Computed properties of HgCd3STe3 (Amm2)

HgCd3STe3 was built from HgZn3STe3 (Amm2; itself made from ZnTe by substitution) by replacing Zn by Cd.

Our DFT code relaxed the cell in r2SCAN, with our DFT code's soft PAW datasets, plane waves to 500 eV, Gaussian smearing of 0.1 eV. A copy was also relaxed with the hybrid HSE06 (our DFT code) and PBEsol (our DFT code).

Computing times, on virtual CPUs of a shared AMD EPYC server
Method | k-points | One run
r2SCAN (our DFT code) | 9×6×6 | 3.7 min on 1 CPU
PBEsol (our DFT code) | 9×6×6 | 2 min on 1 CPU
r2SCAN+rVV10 (our DFT code) | 9×6×6 | 95 s on 1 CPU
HSEsol (VASP) | 5×3×3 | not given
HSE06 (our DFT code) | 9×6×6 | 62 s on 16 CPUs
One run is the wall time to compute the 8-atom cell from scratch, at fixed geometry with those k-points, plus any analysis of its bands, orbitals and charges, which differs between methods.

Spin-orbit coupling is left out of the properties listed below, though the crystal holds Hg and Te. The formation energy's elemental references include the S8 molecule.

The crystal is orthorhombic (Amm2). Its primitive cell in JSON:
{"lattice_angstrom": [[4.5363, 0.0, 0.0], [0.0, 4.5364, 6.3685], [0.0, -4.5364, 6.3685]], "species": ["S", "Cd", "Cd", "Cd", "Te", "Te", "Te", "Hg"], "fractional": [[0.0, 0.873, 0.873], [0.0, 0.7634, 0.2209], [0.5, 0.2542, 0.2542], [0.0, 0.2209, 0.7634], [0.5, 0.8765, 0.3729], [0.0, 0.3814, 0.3814], [0.5, 0.3729, 0.8765], [0.5, 0.7578, 0.7578]]}

Band gap (eV): r2SCAN gives 0.11, HSE06 gives 0.53, PBEsol gives 0.00
Formation energy (eV/atom): r2SCAN gives −0.479, HSE06 gives −0.506, PBEsol gives −0.333
Volume per atom (Å³): r2SCAN gives 32.76, HSE06 gives 32.79, PBEsol gives 31.77
Harmonic-mean electron mass (m_e): HSE06 gives 0.074

The r2SCAN gap is so narrow that the bands may be crossed or inverted. VdW-DF2 in the program VASP disagrees on the volume per atom, giving 36.98 Å³.

At 0 K, r2SCAN finds no imaginary vibration at the zone centre, though the machine-learned potential MACE-MPA-0 finds a vibration that is very soft or unstable.